Relaxed structures: Hf4SnS3Se7

In Hf4SnS3Se7, one Hf atom in 12 (site 2 of 4) was replaced by Nb or In. All runs used one cell of 45 atoms, in which the atoms and the lattice relaxed.

Hf4SnS3Se7 (P3m1), relaxed in rVV10:
{"group": "P3m1", "cell": {"a": 3.774, "c": 30.499}, "sites": [["Hf", "1a", 0, 0, 0.0006], ["Hf", "1a", 0, 0, 0.3954], ["Hf", "1a", 0, 0, 0.6002], ["Hf", "1a", 0, 0, 0.805], ["S", "1b", "1/3", "2/3", 0.1483], ["S", "1b", "1/3", "2/3", 0.3502], ["S", "1c", "2/3", "1/3", 0.8501], ["Se", "1b", "1/3", "2/3", 0.5478], ["Se", "1b", "1/3", "2/3", 0.7518], ["Se", "1b", "1/3", "2/3", 0.9482], ["Se", "1c", "2/3", "1/3", 0.0529], ["Se", "1c", "2/3", "1/3", 0.2512], ["Se", "1c", "2/3", "1/3", 0.4486], ["Se", "1c", "2/3", "1/3", 0.6525], ["Sn", "1a", 0, 0, 0.1971]]}

Hf4SnS3Se7 (P3m1), relaxed in r2SCAN+rVV10:
{"group": "P3m1", "cell": {"a": 3.725, "c": 30.622}, "sites": [["Hf", "1a", 0, 0, 0.0003], ["Hf", "1a", 0, 0, 0.3959], ["Hf", "1a", 0, 0, 0.6002], ["Hf", "1a", 0, 0, 0.8045], ["S", "1b", "1/3", "2/3", 0.1502], ["S", "1b", "1/3", "2/3", 0.3511], ["S", "1c", "2/3", "1/3", 0.8493], ["Se", "1b", "1/3", "2/3", 0.5489], ["Se", "1b", "1/3", "2/3", 0.7525], ["Se", "1b", "1/3", "2/3", 0.949], ["Se", "1c", "2/3", "1/3", 0.0515], ["Se", "1c", "2/3", "1/3", 0.2498], ["Se", "1c", "2/3", "1/3", 0.4479], ["Se", "1c", "2/3", "1/3", 0.6514], ["Sn", "1a", 0, 0, 0.1976]]}

Nb substituting for Hf (site 2 of 4) in Hf4SnS3Se7 (P3m1), 1 in 12, spin-polarized, relaxed in r2SCAN+D3(BJ):
{"group": "P31m", "cell": {"a": 6.43, "c": 30.57}, "sites": [["Hf", "1a", 0, 0, 0.0006], ["Hf", "1a", 0, 0, 0.5994], ["Hf", "1a", 0, 0, 0.8043], ["Hf", "2b", "1/3", "2/3", 0.0006], ["Hf", "2b", "1/3", "2/3", 0.3953], ["Hf", "2b", "1/3", "2/3", 0.5994], ["Hf", "2b", "1/3", "2/3", 0.8043], ["Nb", "1a", 0, 0, 0.396], ["S", "3c", 0, 0.3333, 0.8492], ["S", "3c", 0, 0.6667, 0.151], ["S", "3c", 0, 0.6708, 0.351], ["Se", "3c", 0, 0.3295, 0.4475], ["Se", "3c", 0, 0.3333, 0.052], ["Se", "3c", 0, 0.3333, 0.6509], ["Se", "3c", 0, 0.3334, 0.2509], ["Se", "3c", 0, 0.6667, 0.5479], ["Se", "3c", 0, "2/3", 0.7521], ["Se", "3c", 0, 0.6667, 0.9491], ["Sn", "1a", 0, 0, 0.1985], ["Sn", "2b", "1/3", "2/3", 0.1985]]}

Nb substituting for Hf (site 2 of 4) in Hf4SnS3Se7 (P3m1), 1 in 12, spin-polarized, relaxed in rVV10:
{"group": "P31m", "cell": {"a": 6.512, "c": 30.473}, "sites": [["Hf", "1a", 0, 0, 0.0009], ["Hf", "1a", 0, 0, 0.5994], ["Hf", "1a", 0, 0, 0.8048], ["Hf", "2b", "1/3", "2/3", 0.0009], ["Hf", "2b", "1/3", "2/3", 0.3946], ["Hf", "2b", "1/3", "2/3", 0.5994], ["Hf", "2b", "1/3", "2/3", 0.8048], ["Nb", "1a", 0, 0, 0.3959], ["S", "3c", 0, 0.3333, 0.8501], ["S", "3c", 0, 0.6668, 0.1492], ["S", "3c", 0, 0.6726, 0.3498], ["Se", "3c", 0, 0.3289, 0.4483], ["Se", "3c", 0, 0.3333, 0.0534], ["Se", "3c", 0, 0.3333, 0.6519], ["Se", "3c", 0, 0.3334, 0.2525], ["Se", "3c", 0, "2/3", 0.5467], ["Se", "3c", 0, "2/3", 0.7513], ["Se", "3c", 0, 0.6667, 0.9483], ["Sn", "1a", 0, 0, 0.1983], ["Sn", "2b", "1/3", "2/3", 0.1983]]}

Nb substituting for Hf (site 2 of 4) in Hf4SnS3Se7 (P3m1), 1 in 12, spin-polarized, relaxed in r2SCAN+rVV10:
{"group": "P31m", "cell": {"a": 6.432, "c": 30.588}, "sites": [["Hf", "1a", 0, 0, 0.0006], ["Hf", "1a", 0, 0, 0.5995], ["Hf", "1a", 0, 0, 0.8043], ["Hf", "2b", "1/3", "2/3", 0.0006], ["Hf", "2b", "1/3", "2/3", 0.3954], ["Hf", "2b", "1/3", "2/3", 0.5995], ["Hf", "2b", "1/3", "2/3", 0.8043], ["Nb", "1a", 0, 0, 0.396], ["S", "3c", 0, 0.3333, 0.8492], ["S", "3c", 0, 0.6667, 0.1509], ["S", "3c", 0, 0.6708, 0.351], ["Se", "3c", 0, 0.3295, 0.4476], ["Se", "3c", 0, 0.3333, 0.052], ["Se", "3c", 0, 0.3333, 0.251], ["Se", "3c", 0, 0.3333, 0.6509], ["Se", "3c", 0, 0.6667, 0.5479], ["Se", "3c", 0, "2/3", 0.752], ["Se", "3c", 0, "2/3", 0.949], ["Sn", "1a", 0, 0, 0.1985], ["Sn", "2b", "1/3", "2/3", 0.1985]]}

In substituting for Hf (site 2 of 4) in Hf4SnS3Se7 (P3m1), 1 in 12, spin-polarized, relaxed in r2SCAN+D3(BJ):
{"group": "P31m", "cell": {"a": 6.446, "c": 30.738}, "sites": [["Hf", "1a", 0, 0, 0.0004], ["Hf", "1a", 0, 0, 0.6011], ["Hf", "1a", 0, 0, 0.8049], ["Hf", "2b", "1/3", "2/3", 0.0004], ["Hf", "2b", "1/3", "2/3", 0.3915], ["Hf", "2b", "1/3", "2/3", 0.6009], ["Hf", "2b", "1/3", "2/3", 0.8049], ["In", "1a", 0, 0, 0.4009], ["S", "3c", 0, 0.3333, 0.8495], ["S", "3c", 0, 0.6628, 0.3492], ["S", "3c", 0, 0.6666, 0.1498], ["Se", "3c", 0, 0.3333, 0.249], ["Se", "3c", 0, 0.3333, 0.0514], ["Se", "3c", 0, 0.3335, 0.6523], ["Se", "3c", 0, 0.3559, 0.4486], ["Se", "3c", 0, 0.6667, 0.9491], ["Se", "3c", 0, 0.6667, 0.7531], ["Se", "3c", 0, 0.6669, 0.55], ["Sn", "1a", 0, 0, 0.1971], ["Sn", "2b", "1/3", "2/3", 0.1971]]}

In substituting for Hf (site 2 of 4) in Hf4SnS3Se7 (P3m1), 1 in 12, spin-polarized, relaxed in rVV10:
{"group": "P31m", "cell": {"a": 6.538, "c": 30.615}, "sites": [["Hf", "1a", 0, 0, 0.0005], ["Hf", "1a", 0, 0, 0.6012], ["Hf", "1a", 0, 0, 0.8054], ["Hf", "2b", "1/3", "2/3", 0.0005], ["Hf", "2b", "1/3", "2/3", 0.3898], ["Hf", "2b", "1/3", "2/3", 0.601], ["Hf", "2b", "1/3", "2/3", 0.8053], ["In", "1a", 0, 0, 0.4037], ["S", "3c", 0, 0.3333, 0.8503], ["S", "3c", 0, 0.6626, 0.3479], ["S", "3c", 0, 0.6667, 0.1479], ["Se", "3c", 0, 0.3333, 0.2505], ["Se", "3c", 0, "1/3", 0.0526], ["Se", "3c", 0, 0.3336, 0.6535], ["Se", "3c", 0, 0.3626, 0.4495], ["Se", "3c", 0, "2/3", 0.9482], ["Se", "3c", 0, 0.6667, 0.7523], ["Se", "3c", 0, 0.6671, 0.549], ["Sn", "1a", 0, 0, 0.1969], ["Sn", "2b", "1/3", "2/3", 0.1968]]}

In substituting for Hf (site 2 of 4) in Hf4SnS3Se7 (P3m1), 1 in 12, spin-polarized, relaxed in r2SCAN+rVV10:
{"group": "P31m", "cell": {"a": 6.447, "c": 30.746}, "sites": [["Hf", "1a", 0, 0, 0.0003], ["Hf", "1a", 0, 0, 0.6011], ["Hf", "1a", 0, 0, 0.8049], ["Hf", "2b", "1/3", "2/3", 0.0003], ["Hf", "2b", "1/3", "2/3", 0.3915], ["Hf", "2b", "1/3", "2/3", 0.601], ["Hf", "2b", "1/3", "2/3", 0.8049], ["In", "1a", 0, 0, 0.4011], ["S", "3c", 0, 0.3333, 0.8495], ["S", "3c", 0, 0.6629, 0.3492], ["S", "3c", 0, 0.6667, 0.1496], ["Se", "3c", 0, 0.3333, 0.249], ["Se", "3c", 0, 0.3333, 0.0513], ["Se", "3c", 0, 0.3335, 0.6524], ["Se", "3c", 0, 0.356, 0.4487], ["Se", "3c", 0, 0.6667, 0.949], ["Se", "3c", 0, 0.6667, 0.7531], ["Se", "3c", 0, 0.6669, 0.5501], ["Sn", "1a", 0, 0, 0.1971], ["Sn", "2b", "1/3", "2/3", 0.1971]]}
